Relaxed structures: Ba2Se3

Films of Ba2Se3 with (010) faces were cut to different thicknesses. Each has the bulk's composition, and bare surfaces. The in-plane lattice was held at the bulk's, and all atoms relaxed.

Ba2Se3 (Cmc21), relaxed in PBEsol:
{"group": "Cmc2_1", "cell": {"a": 8.487, "b": 8.807, "c": 8.412}, "sites": [["Ba", "8b", 0.2432, 0.1337, 0.9985], ["Se", "4a", 0, 0.0982, 0.6892], ["Se", "4a", 0, 0.2728, 0.2477], ["Se", "4a", 0, 0.4414, 0.7718]]}

The (010) surface of Ba2Se3 (Cmc21), 4.4 Å film, relaxed in PBEsol:
10
Lattice="8.4871 0 0 0 8.4115 0 0 0 16.9991" pbc="T T F"
Se 0 2.018 7.319
Se 0 6.247 7.279
Se 4.244 2.023 7.811
Ba 2.121 4.133 8.478
Ba 6.366 4.133 8.478
Ba 2.121 8.338 8.521
Ba 6.366 8.338 8.521
Se 4.244 6.229 9.188
Se 0 2.041 9.72
Se 0 6.224 9.68

The (010) surface of Ba2Se3 (Cmc21), 8.8 Å film, relaxed in PBEsol:
20
Lattice="8.4871 0 0 0 8.4115 0 0 0 21.4055" pbc="T T F"
Se 0 2.028 7.952
Se 4.244 2.028 7.955
Se 0 6.234 7.953
Se 4.244 6.234 7.955
Ba 2.121 4.131 8.82
Ba 6.366 4.131 8.82
Ba 2.121 8.337 8.818
Ba 6.366 8.337 8.818
Se 0 2.028 10.702
Se 4.244 2.029 10.704
Se 0 6.235 10.702
Se 4.244 6.234 10.704
Ba 2.122 4.131 12.588
Ba 6.365 4.131 12.588
Ba 2.123 8.337 12.586
Ba 6.365 8.337 12.586
Se 0 2.028 13.45
Se 4.244 2.028 13.453
Se 0 6.234 13.451
Se 4.244 6.234 13.454

The (010) surface of Ba2Se3 (Cmc21), 13.2 Å film, relaxed in PBEsol:
30
Lattice="8.4871 0 0 0 8.4115 0 0 0 25.8119" pbc="T T F"
Se 0 2.062 6.471
Ba 2.088 4.103 7.65
Ba 6.399 4.103 7.65
Se 0 6.674 7.653
Se 4.244 1.756 7.972
Se 0 2.12 8.911
Se 4.244 5.87 9.064
Ba 2.178 8.305 9.633
Ba 6.31 8.305 9.633
Se 0 5.886 9.923
Se 4.244 2.189 10.538
Ba 2.148 4.293 11.815
Ba 6.339 4.293 11.815
Se 0 1.567 12.017
Se 4.244 6.751 12.406
Se 4.244 2.545 13.406
Se 0 5.772 13.795
Ba 2.148 0.087 13.996
Ba 6.339 0.087 13.996
Se 4.244 6.395 15.274
Se 0 1.68 15.889
Ba 2.178 4.1 16.179
Ba 6.31 4.1 16.179
Se 4.244 1.665 16.748
Se 0 6.326 16.901
Se 4.244 5.962 17.84
Se 0 2.468 18.159
Ba 2.088 8.309 18.162
Ba 6.399 8.309 18.162
Se 0 6.268 19.34

The (010) surface of Ba2Se3 (Cmc21), 17.6 Å film, relaxed in PBEsol:
40
Lattice="8.4871 0 0 0 8.4115 0 0 0 30.2183" pbc="T T F"
Se 0 2.23 6.467
Ba 2.095 4.224 7.596
Ba 6.392 4.224 7.596
Se 0 6.528 7.772
Se 4.244 1.775 8.157
Se 0 2.269 8.922
Se 4.244 5.766 9.456
Ba 2.049 8.25 9.57
Ba 6.438 8.25 9.57
Se 4.244 1.916 10.655
Se 0 6.038 10.653
Ba 2.173 4.049 11.803
Ba 6.314 4.049 11.803
Se 0 1.52 11.902
Se 4.244 6.513 12.538
Se 0 5.958 13.256
Se 4.244 2.488 13.742
Ba 2.031 0.058 14.043
Ba 6.456 0.058 14.043
Se 4.244 6.463 15.036
Se 0 2.257 15.183
Ba 2.213 4.264 16.176
Ba 6.275 4.264 16.176
Se 0 6.694 16.477
Se 4.244 1.752 16.962
Se 0 2.307 17.68
Se 4.244 5.725 18.317
Ba 2.071 8.255 18.415
Ba 6.417 8.255 18.415
Se 4.244 1.833 19.565
Se 0 6.122 19.563
Ba 2.195 4.044 20.648
Ba 6.292 4.044 20.648
Se 0 1.561 20.762
Se 4.244 6.474 21.296
Se 0 5.981 22.061
Se 4.244 2.322 22.446
Ba 2.149 0.018 22.622
Ba 6.338 0.018 22.622
Se 4.244 6.435 23.751
